Relaxed structures: Rh16Al15Sb

A second Sb atom was put on Al sites at different distances from the first, in Sb-doped RhAl. All runs used one cell of 32 atoms, in which the atoms and the lattice relaxed.

Rh16Al15Sb (Fm-3m), relaxed in r2SCAN (our DFT code):
{"group": "Fm-3m", "cell": {"a": 11.994}, "sites": [["Al", "4a", 0, 0, 0], ["Al", "8c", 0.25, 0.25, 0.25], ["Al", "24d", 0, 0.25, 0.25], ["Al", "24e", 0, 0, 0.2448], ["Rh", "32f", 0.125, 0.125, 0.125], ["Rh", "32f", 0.1263, 0.1263, 0.3737], ["Sb", "4b", 0, 0, 0.5]]}

Rh16Al15Sb (Fm-3m), relaxed in PBEsol (our DFT code):
{"group": "Fm-3m", "cell": {"a": 11.97}, "sites": [["Al", "4a", 0, 0, 0], ["Al", "8c", 0.25, 0.25, 0.25], ["Al", "24d", 0, 0.25, 0.25], ["Al", "24e", 0, 0, 0.245], ["Rh", "32f", 0.125, 0.125, 0.125], ["Rh", "32f", 0.1263, 0.1263, 0.3737], ["Sb", "4b", 0, 0, 0.5]]}

Rh16Al15Sb (Fm-3m), relaxed in vdW-DF3-opt1 (Quantum ESPRESSO):
{"group": "Fm-3m", "cell": {"a": 12.006}, "sites": [["Al", "4a", 0, 0, 0], ["Al", "8c", 0.25, 0.25, 0.25], ["Al", "24d", 0, 0.25, 0.25], ["Al", "24e", 0, 0, 0.2448], ["Rh", "32f", 0.125, 0.125, 0.125], ["Rh", "32f", 0.1266, 0.1266, 0.3734], ["Sb", "4b", 0, 0, 0.5]]}

Rh8Al7Sb (I4/mmm), close pair, relaxed in r2SCAN (our DFT code):
{"group": "I4/mmm", "cell": {"a": 8.317, "c": 12.748}, "sites": [["Al", "4e", 0, 0, 0.3816], ["Al", "8g", 0, 0.5, 0.125], ["Al", "16m", 0.2459, 0.2459, 0.3757], ["Rh", "8i", 0, 0.2518, 0], ["Rh", "8j", 0, 0.2519, 0.5], ["Rh", "16n", 0, 0.252, 0.2555], ["Sb", "4e", 0, 0, 0.1307]]}

Rh8Al7Sb (I4/mmm), close pair, relaxed in PBEsol (our DFT code):
{"group": "I4/mmm", "cell": {"a": 8.287, "c": 12.756}, "sites": [["Al", "4e", 0, 0, 0.3812], ["Al", "8g", 0, 0.5, 0.1249], ["Al", "16m", 0.2458, 0.2458, 0.3756], ["Rh", "8i", 0, 0.2521, 0], ["Rh", "8j", 0, 0.2519, 0.5], ["Rh", "16n", 0, 0.2522, 0.2551], ["Sb", "4e", 0, 0, 0.1303]]}

Rh8Al7Sb (Cmmm), middle pair, relaxed in r2SCAN (our DFT code):
{"group": "Cmmm", "cell": {"a": 8.368, "b": 12.706, "c": 4.142}, "sites": [["Al", "2a", 0, 0, 0], ["Al", "4f", 0.25, 0.25, 0.5], ["Al", "4h", 0.2424, 0, 0.5], ["Al", "4i", 0, 0.2429, 0], ["Rh", "4j", 0, 0.1213, 0.5], ["Rh", "4j", 0, 0.3624, 0.5], ["Rh", "8p", 0.2498, 0.3729, 0], ["Sb", "2b", 0, 0.5, 0]]}

Rh8Al7Sb (Cmmm), middle pair, relaxed in PBEsol (our DFT code):
{"group": "Cmmm", "cell": {"a": 8.34, "b": 12.697, "c": 4.13}, "sites": [["Al", "2a", 0, 0, 0], ["Al", "4f", 0.25, 0.25, 0.5], ["Al", "4h", 0.2424, 0, 0.5], ["Al", "4i", 0, 0.2433, 0], ["Rh", "4j", 0, 0.1218, 0.5], ["Rh", "4j", 0, 0.3632, 0.5], ["Rh", "8p", 0.2498, 0.3729, 0], ["Sb", "2b", 0, 0.5, 0]]}

Rh8Al7Sb (Fd-3m), far pair, relaxed in r2SCAN (our DFT code):
{"group": "Fd-3m", "origin": 2, "cell": {"a": 12.079}, "sites": [["Al", "8b", 0.125, 0.125, 0.625], ["Al", "48f", 0.1198, 0.375, 0.875], ["Rh", "16c", 0, 0, 0], ["Rh", "16d", 0, 0, 0.5], ["Rh", "32e", 0.0018, 0.0018, 0.7482], ["Sb", "8a", 0.125, 0.125, 0.125]]}

Rh8Al7Sb (Fd-3m), far pair, relaxed in PBEsol (our DFT code):
{"group": "Fd-3m", "origin": 2, "cell": {"a": 12.054}, "sites": [["Al", "8b", 0.125, 0.125, 0.625], ["Al", "48f", 0.12, 0.375, 0.875], ["Rh", "16c", 0, 0, 0], ["Rh", "16d", 0, 0, 0.5], ["Rh", "32e", 0.0018, 0.0018, 0.7482], ["Sb", "8a", 0.125, 0.125, 0.125]]}

Rh8Al7Sb (Fd-3m), far pair, relaxed in vdW-DF3-opt1 (Quantum ESPRESSO):
{"group": "Fd-3m", "origin": 2, "cell": {"a": 12.093}, "sites": [["Al", "8b", 0.125, 0.125, 0.625], ["Al", "48f", 0.1198, 0.375, 0.875], ["Rh", "16c", 0, 0, 0], ["Rh", "16d", 0, 0, 0.5], ["Rh", "32e", 0.0021, 0.0021, 0.7479], ["Sb", "8a", 0.125, 0.125, 0.125]]}
